Relaxed structures: MgZn3O4

One point defect at a time was put into MgZn3O4: O interstitial; Mg interstitial; Li interstitial. The perfect cell has 32 atoms. Its lattice was held, and the atoms relaxed.

A neutral O interstitial in MgZn3O4 (P3m1), 32-atom cell, relaxed in PBEsol (VASP):
33
Lattice="6.5025 0 0 -3.2513 5.6314 0 0 0 10.3651" pbc="T T T"
Zn -0.046 3.728 0.001
Zn 4.833 0.964 0.053
Zn 3.251 3.704 0.053
O 1.57 0.906 1.991
O 4.827 0.943 2.016
O -0.082 3.707 1.971
O 3.23 3.709 2.016
Zn 1.567 2.81 2.522
Zn -0.034 5.584 2.522
Zn 3.178 5.589 2.552
Zn 4.833 2.79 2.683
O 1.547 2.818 4.492
O -0.037 5.562 4.492
O 3.136 5.565 4.553
O 4.806 2.775 4.659
Zn 1.529 0.883 4.828
Zn 4.779 0.877 5.226
Zn -0.048 3.727 5.203
Zn 3.149 3.7 5.226
O 2.089 1.206 6.664
O 4.828 0.898 7.199
O -0.034 3.735 7.185
O 3.191 3.732 7.199
Mg 4.827 2.787 7.722
Mg 1.573 2.796 7.804
Mg -0.043 5.595 7.804
O 1.38 0.797 7.934
Mg 2.991 5.481 7.928
O 4.847 2.798 9.706
O 1.608 2.835 9.797
O 0.008 5.606 9.797
O 3.18 5.59 9.881
Zn 1.598 0.923 10.347

A neutral Mg interstitial in MgZn3O4 (P3m1), 32-atom cell, relaxed in PBEsol (VASP):
{"group": "P3m1", "cell": {"a": 6.503, "c": 10.365}, "sites": [["Mg", "1a", 0, 0, 0.3392], ["Mg", "1b", "1/3", "2/3", 0.77], ["Mg", "3d", 0.3317, 0.1658, 0.7418], ["O", "1b", "1/3", "2/3", 0.4384], ["O", "1b", "1/3", "2/3", 0.961], ["O", "1c", "2/3", "1/3", 0.1383], ["O", "1c", "2/3", "1/3", 0.6827], ["O", "3d", 0.1557, 0.3114, 0.2041], ["O", "3d", 0.1717, 0.3434, 0.7004], ["O", "3d", 0.3061, 0.153, 0.4449], ["O", "3d", 0.3212, 0.1606, 0.931], ["Zn", "1b", "1/3", "2/3", 0.2473], ["Zn", "1c", "2/3", "1/3", 0.4857], ["Zn", "1c", "2/3", "1/3", 0.9558], ["Zn", "3d", 0.1615, 0.323, 0.0074], ["Zn", "3d", 0.1775, 0.3551, 0.515], ["Zn", "3d", 0.3927, 0.1964, 0.2454]]}

A neutral Li interstitial in MgZn3O4 (P3m1), 32-atom cell, relaxed in PBEsol (VASP):
{"group": "P3m1", "cell": {"a": 6.503, "c": 10.365}, "sites": [["Li", "1a", 0, 0, 0.3725], ["Mg", "1b", "1/3", "2/3", 0.7566], ["Mg", "3d", 0.3343, 0.1672, 0.7465], ["O", "1b", "1/3", "2/3", 0.4383], ["O", "1b", "1/3", "2/3", 0.9453], ["O", "1c", "2/3", "1/3", 0.1781], ["O", "1c", "2/3", "1/3", 0.6864], ["O", "3d", 0.1643, 0.3285, 0.1932], ["O", "3d", 0.1683, 0.3366, 0.6962], ["O", "3d", 0.3211, 0.1605, 0.4385], ["O", "3d", 0.3309, 0.1655, 0.9363], ["Zn", "1b", "1/3", "2/3", 0.2466], ["Zn", "1c", "2/3", "1/3", 0.4947], ["Zn", "1c", "2/3", "1/3", 0.987], ["Zn", "3d", 0.1654, 0.3309, 0.0003], ["Zn", "3d", 0.1748, 0.3496, 0.5094], ["Zn", "3d", 0.3482, 0.1741, 0.2405]]}
